Computed properties of HfZr2TiSe8 (R3m)

This crystal was modelled from HfZr2TiO8 (R3m; itself made from ZrO2 by substitution) by replacing O by Se.

We optimised the atoms and lattice with plane-wave PBEsol in VASP, keeping the symmetry. We then ran r2SCAN (VASP) on the result.

Computing times, on virtual CPUs of a shared server
Method | k-points | One run
PBEsol (VASP) | 8×8×8 | 2.1 min on 8 CPUs
r2SCAN (VASP) | 8×8×8 | 3 min on 12 CPUs
One run is the wall time to compute the 12-atom cell from scratch, at fixed geometry with those k-points, plus any analysis of its bands, orbitals and charges, which differs between methods.

The cell's proportions changed by 34% as it relaxed. A machine-learned potential finds that this structure, once disturbed, distorts and gains at least 139 meV per atom. The density of states is a broadened average over interpolated bands, and can be 20% or more from the value at the Fermi level itself.

data_HfZr2TiSe8
_symmetry_space_group_name_H-M 'R3m'
_symmetry_Int_Tables_number 160
_cell_length_a 4.917
_cell_length_b 4.917
_cell_length_c 35.486
_cell_angle_alpha 90
_cell_angle_beta 90
_cell_angle_gamma 120
loop_
_atom_site_label
_atom_site_fract_x
_atom_site_fract_y
_atom_site_fract_z
Se1 0 0 0.3266
Se2 0 0 0.9286
Se3 0 0 0.5755
Se4 0 0 0.1771
Se5 0 0 0.824
Se6 0 0 0.4247
Se7 0 0 0.0711
Se8 0 0 0.6725
Ti1 0 0 0.0001
Zr1 0 0 0.4998
Zr2 0 0 0.7479
Hf1 0 0 0.2521

Property | PBEsol | r2SCAN
Formation energy (eV/atom) | −1.002 | n/a
Volume per atom (Å³) | 20.64 | n/a
Density of states within 0.4 eV of E_F (states/eV per atom) | 0.43 | 0.34

It has no band gap in PBEsol, and the states at the Fermi level are mainly Ti d, Se p and Zr d. The machine-learned potential SevenNet-0 has no result, as it relaxes the crystal to another structure.